Relaxed structures: Rh5In6

Films of Rh5In6 with (001) faces were cut to different thicknesses. Each has the bulk's composition, and bare surfaces. The in-plane lattice was held at the bulk's, and all atoms relaxed.

The (001) surface of Rh5In6 (Immm), 6.8 Å film, relaxed in r2SCAN:
11
Lattice="6.2529 0 0 0 4.5451 0 0 0 17.6725" pbc="T T F"
In 1.561 2.273 6.433
In 4.692 2.273 6.433
Rh 0 0 6.648
Rh 3.126 0 6.745
In 1.503 0 8.836
In 4.75 0 8.836
Rh 3.126 2.273 8.836
Rh 3.126 0 10.928
Rh 0 0 11.025
In 1.561 2.273 11.24
In 4.692 2.273 11.24

The (001) surface of Rh5In6 (Immm), 6.8 Å film, relaxed in PBEsol:
11
Lattice="6.2243 0 0 0 4.5209 0 0 0 17.6725" pbc="T T F"
In 1.552 2.26 6.445
In 4.672 2.26 6.445
Rh 0 0 6.651
Rh 3.112 0 6.755
In 1.492 0 8.836
In 4.732 0 8.836
Rh 3.112 2.26 8.836
Rh 3.112 0 10.918
Rh 0 0 11.022
In 1.552 2.26 11.228
In 4.672 2.26 11.228

The (001) surface of Rh5In6 (Immm), 13.6 Å film, relaxed in r2SCAN:
22
Lattice="6.2529 0 0 0 4.5451 0 0 0 24.4506" pbc="T T F"
In 1.563 2.273 6.368
In 4.69 2.273 6.368
Rh 0 0 6.621
Rh 3.126 0 6.737
In 1.5 0 8.816
In 4.752 0 8.816
Rh 3.126 2.273 8.856
Rh 3.126 0 11.04
Rh 0 0 11.118
In 1.532 2.273 11.056
In 4.721 2.273 11.056
Rh 3.126 2.273 13.333
In 1.594 0 13.394
In 4.659 0 13.394
Rh 0 2.273 13.41
Rh 0 0 15.595
In 1.626 2.273 15.635
In 4.627 2.273 15.635
Rh 0 2.273 17.713
Rh 3.126 2.273 17.83
In 1.564 0 18.083
In 4.689 0 18.083

The (001) surface of Rh5In6 (Immm), 13.6 Å film, relaxed in PBEsol:
22
Lattice="6.2243 0 0 0 4.5209 0 0 0 24.4506" pbc="T T F"
In 1.554 2.26 6.402
In 4.671 2.26 6.402
Rh 0 0 6.646
Rh 3.112 0 6.769
In 1.489 0 8.839
In 4.735 0 8.839
Rh 3.112 2.26 8.867
Rh 0 0 11.138
Rh 3.112 0 11.051
In 1.522 2.26 11.054
In 4.702 2.26 11.054
Rh 3.112 2.26 13.312
In 1.59 0 13.397
In 4.634 0 13.397
Rh 0 2.26 13.399
Rh 0 0 15.584
In 1.623 2.26 15.612
In 4.601 2.26 15.612
Rh 0 2.26 17.682
Rh 3.112 2.26 17.804
In 1.558 0 18.048
In 4.666 0 18.048

The (001) surface of Rh5In6 (Immm), 20.3 Å film, relaxed in r2SCAN:
33
Lattice="6.2529 0 0 0 4.5451 0 0 0 31.2286" pbc="T T F"
In 1.56 2.273 6.356
In 4.693 2.273 6.356
Rh 0 0 6.604
Rh 3.126 0 6.718
In 1.5 0 8.802
In 4.753 0 8.802
Rh 3.126 2.273 8.825
Rh 3.126 0 11.017
In 1.533 2.273 11.034
In 4.72 2.273 11.034
Rh 0 0 11.106
Rh 3.126 2.273 13.287
In 1.601 0 13.391
In 4.652 0 13.391
Rh 0 2.273 13.386
Rh 0 0 15.614
In 1.633 2.273 15.614
In 4.62 2.273 15.614
In 1.601 0 17.838
In 4.652 0 17.838
Rh 0 2.273 17.843
Rh 3.126 2.273 17.942
Rh 0 0 20.122
Rh 3.126 0 20.212
In 1.533 2.273 20.194
In 4.72 2.273 20.194
In 1.5 0 22.427
In 4.753 0 22.427
Rh 3.126 2.273 22.403
Rh 3.126 0 24.51
Rh 0 0 24.624
In 1.56 2.273 24.873
In 4.693 2.273 24.873

The (001) surface of Rh5In6 (Immm), 20.3 Å film, relaxed in PBEsol:
33
Lattice="6.2243 0 0 0 4.5209 0 0 0 31.2286" pbc="T T F"
In 1.55 2.26 6.412
In 4.674 2.26 6.412
Rh 0 0 6.651
Rh 3.112 0 6.771
In 1.488 0 8.845
In 4.736 0 8.845
Rh 3.112 2.26 8.858
Rh 3.112 0 11.048
Rh 0 0 11.147
In 1.522 2.26 11.051
In 4.702 2.26 11.051
Rh 3.112 2.26 13.287
In 1.598 0 13.411
In 4.626 0 13.411
Rh 0 2.26 13.397
Rh 0 0 15.614
In 1.63 2.26 15.614
In 4.594 2.26 15.614
In 1.598 0 17.817
In 4.626 0 17.817
Rh 0 2.26 17.832
Rh 3.112 2.26 17.941
Rh 0 0 20.082
Rh 3.112 0 20.18
In 1.522 2.26 20.177
In 4.702 2.26 20.177
In 1.488 0 22.384
In 4.736 0 22.384
Rh 3.112 2.26 22.371
Rh 3.112 0 24.457
Rh 0 0 24.578
In 1.55 2.26 24.816
In 4.674 2.26 24.816
